Relaxed structures: Ga3AlP3As

Biaxial strain was applied to Ga3AlP3As in the (001) plane. Positive strain is tensile. Indices refer to the conventional cell of the ordered crystal (Cm). The atoms and the rest of the lattice relaxed, so that the only stress is the imposed one.

Ga3AlP3As (Cm), relaxed in LDA (CP2K):
{"group": "Cm", "cell": {"a": 12.809, "b": 3.862, "c": 6.687, "beta": 100.02}, "sites": [["Al", "2a", 0.2526, 0.5, 0.2576], ["As", "2a", 0.1871, 0, 0.0621], ["Ga", "2a", 0.0017, 0.5, 0.5008], ["Ga", "2a", 0.2509, 0, 0.7431], ["Ga", "2a", 0.4948, 0.5, 0.9983], ["P", "2a", 0.1878, 0.5, 0.5627], ["P", "2a", 0.4365, 0, 0.8097], ["P", "2a", 0.4387, 0.5, 0.3157]]}

Ga3AlP3As (Cm), -1.5% biaxial strain in the (001) plane, relaxed in PBE (VASP):
{"group": "Cm", "cell": {"a": 12.85, "b": 3.876, "c": 6.871, "beta": 99.35}, "sites": [["Al", "2a", 0.2476, 0, 0.7411], ["As", "2a", 0.3123, 0.5, 0.9379], ["Ga", "2a", 0.0056, 0, 0.0012], ["Ga", "2a", 0.2493, 0.5, 0.2567], ["Ga", "2a", 0.4989, 0, 0.4994], ["P", "2a", 0.0614, 0, 0.685], ["P", "2a", 0.0631, 0.5, 0.1907], ["P", "2a", 0.3119, 0, 0.438]]}

Ga3AlP3As (Cm), -1.5% biaxial strain in the (001) plane, relaxed in LDA (CP2K):
{"group": "Cm", "cell": {"a": 12.618, "b": 3.805, "c": 6.748, "beta": 99.32}, "sites": [["Al", "2a", 0.2478, 0, 0.742], ["As", "2a", 0.3125, 0.5, 0.9387], ["Ga", "2a", 0.0056, 0, 0.0011], ["Ga", "2a", 0.2494, 0.5, 0.2565], ["Ga", "2a", 0.4987, 0, 0.4988], ["P", "2a", 0.061, 0, 0.6848], ["P", "2a", 0.0631, 0.5, 0.1906], ["P", "2a", 0.3119, 0, 0.4375]]}

Ga3AlP3As (Cm), +1.5% biaxial strain in the (001) plane, relaxed in PBE (VASP):
{"group": "Cm", "cell": {"a": 13.241, "b": 3.994, "c": 6.758, "beta": 100.72}, "sites": [["Al", "2a", 0.2532, 0.5, 0.2579], ["As", "2a", 0.1872, 0, 0.0636], ["Ga", "2a", 0.0018, 0.5, 0.5], ["Ga", "2a", 0.2512, 0, 0.7424], ["Ga", "2a", 0.4951, 0.5, 0.9982], ["P", "2a", 0.1875, 0.5, 0.562], ["P", "2a", 0.4362, 0, 0.8099], ["P", "2a", 0.4379, 0.5, 0.3159]]}

Ga3AlP3As (Cm), +1.5% biaxial strain in the (001) plane, relaxed in LDA (CP2K):
{"group": "Cm", "cell": {"a": 13.002, "b": 3.92, "c": 6.63, "beta": 100.76}, "sites": [["Al", "2a", 0.253, 0.5, 0.2571], ["As", "2a", 0.1868, 0, 0.063], ["Ga", "2a", 0.002, 0.5, 0.5004], ["Ga", "2a", 0.2511, 0, 0.7427], ["Ga", "2a", 0.4951, 0.5, 0.9978], ["P", "2a", 0.1874, 0.5, 0.5629], ["P", "2a", 0.4361, 0, 0.8099], ["P", "2a", 0.4384, 0.5, 0.3161]]}

Ga3AlP3As (Cm), +3% biaxial strain in the (001) plane, relaxed in LDA (CP2K):
{"group": "Cm", "cell": {"a": 13.195, "b": 3.978, "c": 6.575, "beta": 101.51}, "sites": [["Al", "2a", 0.2533, 0.5, 0.2567], ["As", "2a", 0.1866, 0, 0.0638], ["Ga", "2a", 0.0022, 0.5, 0.5001], ["Ga", "2a", 0.2513, 0, 0.7424], ["Ga", "2a", 0.4954, 0.5, 0.9974], ["P", "2a", 0.1872, 0.5, 0.563], ["P", "2a", 0.4358, 0, 0.8101], ["P", "2a", 0.4382, 0.5, 0.3165]]}

Ga3AlP3As (Cm), +3% biaxial strain in the (001) plane, other dimensions held, relaxed in LDA (CP2K):
{"group": "Cm", "cell": {"a": 13.194, "b": 3.978, "c": 6.694, "beta": 100.31}, "sites": [["Al", "2a", 0.2531, 0.5, 0.2567], ["As", "2a", 0.1868, 0, 0.0636], ["Ga", "2a", 0.0021, 0.5, 0.5], ["Ga", "2a", 0.2511, 0, 0.7427], ["Ga", "2a", 0.4953, 0.5, 0.9975], ["P", "2a", 0.1875, 0.5, 0.5631], ["P", "2a", 0.4359, 0, 0.8101], ["P", "2a", 0.4382, 0.5, 0.3163]]}
